Computed properties of NiNbSi2 (Pmmm)

NiNbSi2 was derived from TiTaSi2 (Pmm2; itself made from TiSi by substitution) by replacing Ta by Nb, then replacing Ti by Zr, then replacing Zr by Ni.

The geometry is from PBEsol (VASP, 500 eV cutoff) under symmetry constraints. Values from the machine-learned potential MACE-MPA-0 follow a separate relaxation.

Computing times, on virtual CPUs of a shared server
Method | k-points | One run
PBEsol (VASP) | 10×10×8 | 85 s on 1 CPU
SCAN (VASP) | 10×10×8 | 6.6 min on 2 CPUs
MACE-MPA-0 | n/a | 1.1 s on 1 CPU
One run is the wall time to compute the 4-atom cell from scratch, at fixed geometry with those k-points, plus any analysis of its bands, orbitals and charges, which differs between methods.

A machine-learned potential finds that this structure, once disturbed, distorts and gains at least 85 meV per atom. The density of states is a broadened average over interpolated bands, and can be 20% or more from the value at the Fermi level itself. The properties listed below are for a state with no moment on Ni. The Fermi velocity is from interpolated bands, which at times puts it 10 to 20% too low.

The crystal is orthorhombic (Pmmm). Its primitive cell in extended XYZ format, in Å:
4
Lattice="-3.681 0 0 0 3.4717 0 0 0 -4.119" pbc="T T T"
Si 0 1.736 -1.85
Si -1.841 1.736 -3.91
Ni -1.841 0 -1.85
Nb 0 0 -3.91

At 0 K, MACE-MPA-0 finds it unstable, with imaginary vibration at the zone centre (down to 108i cm⁻¹).

Property | PBEsol | MACE-MPA-0
Formation energy (eV/atom) | −0.440 | −0.380
Volume per atom (Å³) | 13.16 | 13.27
Bulk modulus (GPa) | n/a | 196
Density of states at E_F (states/eV per atom) | 0.50 | n/a
Mean Fermi velocity (10⁵ m/s) | 4.2 | n/a

It has no band gap in PBEsol, and the states at the Fermi level are mainly Nb d and Ni d.